Crystal record: Ga3Ge2 (P4/mbm)

Ga3Ge2 was modelled from Hf3Ge2 (P4/mbm) by replacing Hf by Ga.

How was it computed?
r2SCAN: meta-GGA DFT (VASP), gave the structure
PBE: plane-wave DFT (GPAW), relaxed for itself
PET-OMat-S: machine-learned potential, relaxed for itself
PBEsol: plane-wave DFT (VASP), relaxed for itself

Computing times, on virtual CPUs of a shared server
Method | k-points | One run
r2SCAN (VASP) | 5×5×9 | not given
r2SCAN (GPAW) | 5×5×9 | 1.7 min on 2 CPUs
PBE (GPAW) | 5×5×9 | 61 s on 2 CPUs
PBEsol (VASP) | 5×5×9 | not given
MS2 (GPAW) | 5×5×9 | 1.8 min on 2 CPUs
PET-OMat-S | n/a | under 1 s on 1 CPU
One run is the wall time to compute the 10-atom cell from scratch, at fixed geometry with those k-points, plus any analysis of its bands, orbitals and charges, which differs between methods.

A machine-learned potential finds that this structure, once disturbed, distorts and gains at least 47 meV per atom. The density of states is a broadened average over interpolated bands, and can be 20% or more from the value at the Fermi level itself.

Where are the atoms?
data_Ga3Ge2
_symmetry_space_group_name_H-M 'P4/mbm'
_symmetry_Int_Tables_number 127
_cell_length_a 6.959
_cell_length_b 6.959
_cell_length_c 4.005
_cell_angle_alpha 90
_cell_angle_beta 90
_cell_angle_gamma 90
loop_
_atom_site_label
_atom_site_fract_x
_atom_site_fract_y
_atom_site_fract_z
Ge1 0.1332 0.3668 0
Ga1 0 0 0
Ga2 0.3189 0.1811 0.5

What does the calculation predict?
Formation energy (eV/atom): r2SCAN gives 0.312, PBE gives 0.152, PET-OMat-S gives 0.165, PBEsol gives 0.148
Volume per atom (Å³): r2SCAN gives 19.40, PBE gives 20.12, PET-OMat-S gives 20.10, PBEsol gives 19.00
Bulk modulus (GPa): PET-OMat-S gives 51
Density of states at E_F (states/eV per atom): r2SCAN gives 0.45, PBE gives 0.48, PBEsol gives 0.48

It has no band gap in r2SCAN, and the states at the Fermi level are mainly Ge p, Ga p and Ga s.

What is known of its stability?
At 0 K, PBE finds a vibration that is very soft or unstable. In r2SCAN it is unstable against its elements.